Relaxed structures: Co4Cu5

In Co4Cu5, a fraction x of the Co atoms was replaced by Pt. Every composition used one cell of 9 atoms with 4 of these sites, and the atoms and the lattice relaxed.

Co4Cu5 (I4/mmm), spin-polarized, relaxed in r2SCAN (VASP):
{"group": "I4/mmm", "cell": {"a": 7.473, "c": 3.611}, "sites": [["Co", "8h", 0.1667, 0.1667, 0.5], ["Cu", "2a", 0, 0, 0], ["Cu", "8i", 0, 0.3327, 0]]}

Co3PtCu5 (Fmm2), spin-polarized, relaxed in PBEsol (VASP):
{"group": "Fmm2", "cell": {"a": 3.624, "b": 10.578, "c": 10.81}, "sites": [["Co", "4a", 0, 0, 0.3425], ["Co", "8c", 0, 0.1702, 0.4952], ["Cu", "4a", 0, 0, 0.9973], ["Cu", "8c", 0, 0.167, 0.836], ["Cu", "8c", 0, 0.1704, 0.1656], ["Pt", "4a", 0, 0, 0.6666]]}

Co2Pt2Cu5 (Imm2), spin-polarized, relaxed in PBEsol (VASP):
{"group": "Imm2", "cell": {"a": 3.667, "b": 7.725, "c": 7.692}, "sites": [["Co", "4d", 0, 0.1527, 0.3325], ["Cu", "2b", 0, 0.5, 0.3386], ["Cu", "2b", 0, 0.5, 0.6674], ["Cu", "2b", 0, 0.5, 0.9961], ["Cu", "4d", 0, 0.1641, 0.9992], ["Pt", "4d", 0, 0.1748, 0.6672]]}

CoPt3Cu5 (Fmm2), spin-polarized, relaxed in PBEsol (VASP):
{"group": "Fmm2", "cell": {"a": 3.709, "b": 11.236, "c": 10.935}, "sites": [["Co", "4a", 0, 0, 0.6665], ["Cu", "4a", 0, 0, 0.0024], ["Cu", "8c", 0, 0.1683, 0.8308], ["Cu", "8c", 0, 0.169, 0.169], ["Pt", "4a", 0, 0, 0.3227], ["Pt", "8c", 0, 0.1617, 0.5044]]}

Pt4Cu5 (I4/mmm), relaxed in r2SCAN (VASP):
{"group": "I4/mmm", "cell": {"a": 8.076, "c": 3.706}, "sites": [["Cu", "2a", 0, 0, 0], ["Cu", "8i", 0, 0.3399, 0], ["Pt", "8h", 0.1664, 0.1664, 0.5]]}

Pt4Cu5 (I4/mmm), relaxed in PBEsol (VASP):
{"group": "I4/mmm", "cell": {"a": 8.026, "c": 3.685}, "sites": [["Cu", "2a", 0, 0, 0], ["Cu", "8i", 0, 0.3396, 0], ["Pt", "8h", 0.1664, 0.1664, 0.5]]}
